Relaxed structures: ScZr2Fe

One point defect at a time was put into ScZr2Fe: Zr-on-Sc antisite; Zr-on-Fe antisite; Zr vacancy (14-fold site). The perfect cell has 32 atoms. Its lattice was held, and the atoms relaxed.

ScZr2Fe (P4mm), relaxed in r2SCAN:
{"group": "P4mm", "cell": {"a": 3.179, "c": 7.749}, "sites": [["Fe", "1b", 0.5, 0.5, 0.8014], ["Sc", "1a", 0, 0, 0.9978], ["Zr", "1a", 0, 0, 0.6042], ["Zr", "1b", 0.5, 0.5, 0.3211]]}

ScZr2Fe (P4mm), relaxed in PBEsol:
{"group": "P4mm", "cell": {"a": 3.142, "c": 7.618}, "sites": [["Fe", "1b", 0.5, 0.5, 0.8001], ["Sc", "1a", 0, 0, 0.0005], ["Zr", "1a", 0, 0, 0.6037], ["Zr", "1b", 0.5, 0.5, 0.3202]]}

ScZr2Fe (P4mm), relaxed in r2SCAN+rVV10:
{"group": "P4mm", "cell": {"a": 3.17, "c": 7.717}, "sites": [["Fe", "1b", 0.5, 0.5, 0.8014], ["Sc", "1a", 0, 0, 0.9986], ["Zr", "1a", 0, 0, 0.6041], ["Zr", "1b", 0.5, 0.5, 0.3204]]}

A neutral Zr-on-Sc antisite in ScZr2Fe (P4mm), 32-atom cell, relaxed in r2SCAN:
{"group": "I4mm", "cell": {"a": 8.992, "c": 15.498}, "sites": [["Fe", "8d", 0, 0.2482, 0.0979], ["Fe", "8d", 0, 0.2515, 0.5995], ["Sc", "2a", 0, 0, 0.5001], ["Sc", "4b", 0, 0.5, 0.0017], ["Sc", "8c", 0.2486, 0.2486, 0.5006], ["Zr", "2a", 0, 0, 0.1981], ["Zr", "2a", 0, 0, 0.6968], ["Zr", "2a", 0, 0, 0.9992], ["Zr", "4b", 0, 0.5, 0.199], ["Zr", "8c", 0.2495, 0.2495, 0.6982], ["Zr", "8d", 0, 0.2457, 0.8409], ["Zr", "8d", 0, 0.2465, 0.3395]]}

A neutral Zr-on-Sc antisite in ScZr2Fe (P4mm), 32-atom cell, relaxed in PBEsol:
{"group": "I4mm", "cell": {"a": 8.888, "c": 15.237}, "sites": [["Fe", "8d", 0, 0.2478, 0.0983], ["Fe", "8d", 0, 0.251, 0.6008], ["Sc", "2a", 0, 0, 0.4996], ["Sc", "4b", 0, 0.5, 0.0003], ["Sc", "8c", 0.2488, 0.2488, 0.499], ["Zr", "2a", 0, 0, 0.1972], ["Zr", "2a", 0, 0, 0.6989], ["Zr", "2a", 0, 0, 0.9953], ["Zr", "4b", 0, 0.5, 0.1989], ["Zr", "8c", 0.2494, 0.2494, 0.6983], ["Zr", "8d", 0, 0.2468, 0.3396], ["Zr", "8d", 0, 0.2472, 0.8422]]}

A neutral Zr-on-Sc antisite in ScZr2Fe (P4mm), 32-atom cell, relaxed in r2SCAN+rVV10:
{"group": "I4mm", "cell": {"a": 8.965, "c": 15.433}, "sites": [["Fe", "8d", 0, 0.2482, 0.0979], ["Fe", "8d", 0, 0.2513, 0.5996], ["Sc", "2a", 0, 0, 0.5], ["Sc", "4b", 0, 0.5, 0.0012], ["Sc", "8c", 0.2486, 0.2486, 0.5002], ["Zr", "2a", 0, 0, 0.1982], ["Zr", "2a", 0, 0, 0.6973], ["Zr", "2a", 0, 0, 0.9986], ["Zr", "4b", 0, 0.5, 0.1989], ["Zr", "8c", 0.2495, 0.2495, 0.6982], ["Zr", "8d", 0, 0.2463, 0.8413], ["Zr", "8d", 0, 0.2468, 0.3398]]}

A neutral Zr-on-Fe antisite in ScZr2Fe (P4mm), 32-atom cell, spin-polarized, relaxed in r2SCAN:
{"group": "I4mm", "cell": {"a": 8.992, "c": 15.498}, "sites": [["Fe", "2a", 0, 0, 0.6041], ["Fe", "4b", 0, 0.5, 0.1104], ["Fe", "8c", 0.2404, 0.2404, 0.0993], ["Sc", "8d", 0, 0.2431, 0.5019], ["Sc", "8d", 0, 0.286, 0.9918], ["Zr", "2a", 0, 0, 0.0614], ["Zr", "2a", 0, 0, 0.3425], ["Zr", "2a", 0, 0, 0.8467], ["Zr", "4b", 0, 0.5, 0.3364], ["Zr", "8c", 0.2495, 0.2495, 0.8444], ["Zr", "8d", 0, 0.246, 0.7019], ["Zr", "8d", 0, 0.254, 0.1992]]}

A neutral Zr-on-Fe antisite in ScZr2Fe (P4mm), 32-atom cell, spin-polarized, relaxed in PBEsol:
{"group": "I4mm", "cell": {"a": 8.888, "c": 15.237}, "sites": [["Fe", "2a", 0, 0, 0.6059], ["Fe", "4b", 0, 0.5, 0.1074], ["Fe", "8c", 0.2496, 0.2496, 0.1015], ["Sc", "8d", 0, 0.2426, 0.5031], ["Sc", "8d", 0, 0.2835, 0.9919], ["Zr", "2a", 0, 0, 0.0613], ["Zr", "2a", 0, 0, 0.3404], ["Zr", "2a", 0, 0, 0.8487], ["Zr", "4b", 0, 0.5, 0.336], ["Zr", "8c", 0.2469, 0.2469, 0.344], ["Zr", "8d", 0, 0.2469, 0.7029], ["Zr", "8d", 0, 0.2532, 0.1963]]}

A neutral Zr-on-Fe antisite in ScZr2Fe (P4mm), 32-atom cell, spin-polarized, relaxed in r2SCAN+rVV10:
{"group": "I4mm", "cell": {"a": 8.965, "c": 15.433}, "sites": [["Fe", "2a", 0, 0, 0.6039], ["Fe", "4b", 0, 0.5, 0.1102], ["Fe", "8c", 0.2409, 0.2409, 0.0993], ["Sc", "8d", 0, 0.2432, 0.5016], ["Sc", "8d", 0, 0.2859, 0.9917], ["Zr", "2a", 0, 0, 0.0611], ["Zr", "2a", 0, 0, 0.3426], ["Zr", "2a", 0, 0, 0.8466], ["Zr", "4b", 0, 0.5, 0.3366], ["Zr", "8c", 0.2495, 0.2495, 0.8448], ["Zr", "8d", 0, 0.2462, 0.7018], ["Zr", "8d", 0, 0.2537, 0.1993]]}

A neutral Zr vacancy (14-fold site) in ScZr2Fe (P4mm), 32-atom cell, relaxed in r2SCAN:
{"group": "I4mm", "cell": {"a": 8.992, "c": 15.498}, "sites": [["Fe", "2a", 0, 0, 0.098], ["Fe", "2a", 0, 0, 0.6015], ["Fe", "4b", 0, 0.5, 0.1003], ["Fe", "8c", 0.2492, 0.2492, 0.1002], ["Sc", "8d", 0, 0.2487, 0.5014], ["Sc", "8d", 0, 0.2496, 0.9981], ["Zr", "2a", 0, 0, 0.8426], ["Zr", "4b", 0, 0.5, 0.3392], ["Zr", "8c", 0.2446, 0.2446, 0.8406], ["Zr", "8d", 0, 0.2491, 0.1961], ["Zr", "8d", 0, 0.2506, 0.6988]]}

A neutral Zr vacancy (14-fold site) in ScZr2Fe (P4mm), 32-atom cell, relaxed in PBEsol:
{"group": "I4mm", "cell": {"a": 8.888, "c": 15.237}, "sites": [["Fe", "2a", 0, 0, 0.0996], ["Fe", "2a", 0, 0, 0.6012], ["Fe", "4b", 0, 0.5, 0.1008], ["Fe", "8c", 0.249, 0.249, 0.1007], ["Sc", "8d", 0, 0.2491, 0.4991], ["Sc", "8d", 0, 0.2496, 0.9978], ["Zr", "2a", 0, 0, 0.8438], ["Zr", "4b", 0, 0.5, 0.3387], ["Zr", "8c", 0.2438, 0.2438, 0.8407], ["Zr", "8d", 0, 0.2468, 0.1986], ["Zr", "8d", 0, 0.251, 0.6977]]}

A neutral Zr vacancy (14-fold site) in ScZr2Fe (P4mm), 32-atom cell, relaxed in r2SCAN+rVV10:
{"group": "I4mm", "cell": {"a": 8.965, "c": 15.433}, "sites": [["Fe", "2a", 0, 0, 0.0981], ["Fe", "2a", 0, 0, 0.6014], ["Fe", "4b", 0, 0.5, 0.1003], ["Fe", "8c", 0.2492, 0.2492, 0.1001], ["Sc", "8d", 0, 0.2485, 0.5008], ["Sc", "8d", 0, 0.2497, 0.998], ["Zr", "2a", 0, 0, 0.8428], ["Zr", "4b", 0, 0.5, 0.3393], ["Zr", "8c", 0.2449, 0.2449, 0.8409], ["Zr", "8d", 0, 0.2485, 0.1967], ["Zr", "8d", 0, 0.2508, 0.6987]]}
